Computed properties of Ru3Co6Cu5 (P3m1)

The starting structure is that of Co (P6_3/mmc), with 3/14 of the Co replaced by Ru and 5/14 of the Co replaced by Cu in one ordered arrangement.

We optimised the atoms and lattice with plane-wave PBEsol in VASP, keeping the symmetry. For comparison we relaxed it with the machine-learned potential PET-OMat-S.

Computing times, on virtual CPUs of a shared server
Method | k-points | One run
PBEsol (VASP) | 14×14×1 | 3.5 min on 16 CPUs
PET-OMat-S | n/a | under 1 s on 1 CPU
One run is the wall time to compute the 14-atom cell from scratch, at fixed geometry with those k-points, plus any analysis of its bands, orbitals and charges, which differs between methods.

The density of states is a broadened average over interpolated bands, and can be 20% or more from the value at the Fermi level itself. The spins were started parallel, and another order may lie lower. The k-mesh alone can make changes of about 3% in the density of states, so its trend here is hardly resolved.

Trigonal, P3m1 (No. 156), with a = 2.555 Å, c = 28.483 Å
Co 1c (2/3, 1/3, 0.1038), 1c (2/3, 1/3, 0.2461), 1b (1/3, 2/3, 0.6125), 1b (1/3, 2/3, 0.7556), 1c (2/3, 1/3, 0.8223), 1b (1/3, 2/3, 0.8889)
Cu 1b (1/3, 2/3, 0.0326), 1c (2/3, 1/3, 0.3936), 1b (1/3, 2/3, 0.4659), 1c (2/3, 1/3, 0.6840), 1c (2/3, 1/3, 0.9604)
Ru 1b (1/3, 2/3, 0.1743), 1b (1/3, 2/3, 0.3164), 1c (2/3, 1/3, 0.5434)

Property | Method and value
Formation energy (eV/atom) | PBEsol gives 0.151, PET-OMat-S gives 0.143
Spin moment per atom (μB) | PBEsol gives 0.54
Volume per atom (Å³) | PBEsol gives 11.51, PET-OMat-S gives 11.98
Bulk modulus (GPa) | PET-OMat-S gives 177
Density of states within 0.4 eV of E_F (states/eV per atom) | PBEsol gives 0.99

It has no band gap in PBEsol, and the states at the Fermi level are mainly Co d and Ru d.

At 0 K, PET-OMat-S finds no imaginary vibration at the zone centre. In PBEsol it is unstable against its elements.